Relaxed structures: Ni2Ge

A uniaxial stress strained Ni2Ge along [0001]. Positive strain is tensile. The atoms and the rest of the lattice relaxed, so that the only stress is the imposed one.

Ni2Ge (P63/mmc), +1% uniaxial strain along [0001], relaxed in PBEsol (GPAW):
{"group": "P6_3/mmc", "cell": {"a": 3.968, "c": 5.067}, "sites": [["Ge", "2d", "1/3", "2/3", 0.75], ["Ni", "2a", 0, 0, 0], ["Ni", "2c", "1/3", "2/3", 0.25]]}

Ni2Ge (P63/mmc), +2% uniaxial strain along [0001], relaxed in PBEsol (GPAW):
{"group": "P6_3/mmc", "cell": {"a": 3.959, "c": 5.117}, "sites": [["Ge", "2d", "1/3", "2/3", 0.75], ["Ni", "2a", 0, 0, 0], ["Ni", "2c", "1/3", "2/3", 0.25]]}

Ni2Ge (P63/mmc), +3% uniaxial strain along [0001], relaxed in PBEsol (GPAW):
{"group": "P6_3/mmc", "cell": {"a": 3.951, "c": 5.167}, "sites": [["Ge", "2d", "1/3", "2/3", 0.75], ["Ni", "2a", 0, 0, 0], ["Ni", "2c", "1/3", "2/3", 0.25]]}

Ni2Ge (P63/mmc), +3% uniaxial strain along [0001], other dimensions held, relaxed in PBEsol (GPAW):
{"group": "P6_3/mmc", "cell": {"a": 3.976, "c": 5.167}, "sites": [["Ge", "2d", "1/3", "2/3", 0.75], ["Ni", "2a", 0, 0, 0], ["Ni", "2c", "1/3", "2/3", 0.25]]}
